Relaxed structures: InGa2Sb3

In InGa2Sb3, every Ga atom was replaced by Al or Au. Each began in the structure of InGa2Sb3, and the atoms and the lattice relaxed within its symmetry.

InAl2Sb3 (P3m1), held on the lattice of InGa2Sb3, relaxed in PBE (VASP):
{"group": "P3m1", "cell": {"a": 4.496, "c": 11.028}, "sites": [["Al", "1a", 0, 0, 0.0056], ["Al", "1c", "2/3", "1/3", 0.3285], ["In", "1b", "1/3", "2/3", 0.6651], ["Sb", "1a", 0, 0, 0.7619], ["Sb", "1b", "1/3", "2/3", 0.4057], ["Sb", "1c", "2/3", "1/3", 0.0833]]}
